Relaxed structures: GeSi7

One point defect at a time was put into GeSi7: Si vacancy (site 1 of 7); Ge-on-Si antisite (site 1 of 7); Ge vacancy. The perfect cell has 32 atoms. Its lattice was held, and the atoms relaxed.

GeSi7 (C2/m), relaxed in PBEsol (GPAW):
{"group": "C2/m", "cell": {"a": 25.349, "b": 3.869, "c": 6.695, "beta": 95.03}, "sites": [["Ge", "4i", 0.1094, 0, 0.7041], ["Si", "4i", 0.0142, 0, 0.6723], ["Si", "4i", 0.0163, 0.5, 0.1712], ["Si", "4i", 0.1099, 0.5, 0.2024], ["Si", "4i", 0.1412, 0.5, 0.5428], ["Si", "4i", 0.1417, 0, 0.0517], ["Si", "4i", 0.2343, 0.5, 0.5771], ["Si", "4i", 0.2349, 0, 0.0792]]}

A neutral Si vacancy (site 1 of 7) in GeSi7 (C2/m), 32-atom cell, relaxed in PBEsol (GPAW) (doubtful: the cell, or its vacuum, may be too small for this result):
31
Lattice="-0.5881 -3.8692 6.669 0.5881 -3.8692 -6.669 12.6745 1.9346 0.0027" pbc="T T T"
Ge 10.248 -1.942 -4.739
Si 12.647 -1.936 -4.448
Si 6.668 -3.877 -4.318
Si 9.166 -3.887 -3.843
Si 6.153 -2.009 -2.94
Si 3.827 -1.879 -2.91
Si 0.563 -3.843 -2.163
Ge 2.947 -3.85 -1.89
Si 10.052 -3.884 -1.562
Si 9.983 -0.003 -1.371
Si 12.401 -3.875 -1.187
Si 12.347 0.005 -1.094
Si 6.98 -5.087 -0.86
Si 7.001 -2.641 -0.851
Si 9.18 -5.737 -0.418
Si 9.219 -2.018 -0.404
Si 3.427 -3.865 0.462
Si 5.736 -3.864 0.689
Si 3.891 0.003 0.745
Si 0.271 -5.831 1.14
Si 0.308 -1.909 1.189
Si 2.64 -5.835 1.487
Si 2.66 -1.899 1.502
Ge 9.757 -1.93 1.949
Si 12.194 -1.937 2.263
Si 6.475 -3.853 2.905
Si 8.824 -3.858 3.02
Si 5.523 -1.852 3.737
Si 3.199 -1.986 3.784
Si 0.089 -3.894 4.592
Ge 2.51 -3.886 5.047

A neutral Ge-on-Si antisite (site 1 of 7) in GeSi7 (C2/m), 32-atom cell, relaxed in PBEsol (GPAW):
32
Lattice="-0.5881 -3.8692 6.669 0.5881 -3.8692 -6.669 12.6745 1.9346 0.0027" pbc="T T T"
Ge 10.315 -1.934 -4.693
Si 12.708 -1.935 -4.481
Si 7.085 -3.869 -3.816
Si 9.421 -3.868 -3.611
Si 3.851 -1.936 -3.048
Si 6.189 -1.934 -2.819
Si 0.556 -3.867 -2.186
Ge 2.948 -3.868 -1.973
Si 10.028 -3.869 -1.346
Si 10.009 0 -1.348
Si 12.374 -3.869 -1.138
Si 12.361 0 -1.139
Si 6.78 -5.779 -0.54
Si 6.779 -1.96 -0.541
Si 9.123 -5.799 -0.345
Si 9.121 -1.94 -0.347
Si 3.561 -3.869 0.344
Si 3.522 0 0.342
Si 5.909 -3.869 0.53
Ge 5.91 0 0.53
Si 0.309 -5.8 1.146
Si 0.306 -1.938 1.143
Si 2.658 -5.799 1.353
Si 2.656 -1.94 1.352
Ge 9.718 -1.935 1.974
Si 12.108 -1.935 2.187
Si 6.487 -3.87 2.822
Si 8.825 -3.87 3.051
Si 3.26 -1.934 3.621
Si 5.6 -1.935 3.85
Si -0.038 -3.871 4.479
Ge 2.353 -3.87 4.689

A neutral Ge vacancy in GeSi7 (C2/m), 32-atom cell, relaxed in PBEsol (GPAW) (doubtful: the cell, or its vacuum, may be too small for this result):
31
Lattice="-0.5881 -3.8692 6.669 0.5881 -3.8692 -6.669 12.6745 1.9346 0.0027" pbc="T T T"
Ge 10.358 -1.923 -4.697
Si 12.759 -1.805 -4.532
Si 7.018 -3.901 -3.822
Si 9.382 -3.834 -3.632
Si 3.358 -2.334 -2.85
Si 5.892 -2.111 -2.74
Si 0.971 -3.567 -2.329
Si 10.113 -3.755 -1.402
Si 10.053 0.015 -1.356
Si 12.53 -3.579 -1.292
Si 12.416 0.107 -1.23
Si 6.818 -5.813 -0.518
Si 6.712 -1.978 -0.516
Si 9.22 -5.735 -0.374
Si 9.085 -1.903 -0.369
Si 3.561 0.099 0.302
Si 5.918 -0.009 0.536
Si 5.978 -3.914 0.626
Si 0.278 -5.682 1.019
Si 3.689 -3.823 1.119
Si 0.233 -1.835 1.072
Si 2.551 -1.787 1.243
Si 2.57 -5.845 1.478
Ge 9.644 -1.938 1.971
Si 12.068 -1.852 2.135
Si 6.47 -4.056 2.923
Si 8.819 -3.921 3.078
Si 3.501 -2.58 3.211
Si 5.686 -2.039 3.846
Si -0.081 -3.701 4.433
Ge 2.274 -3.991 4.68
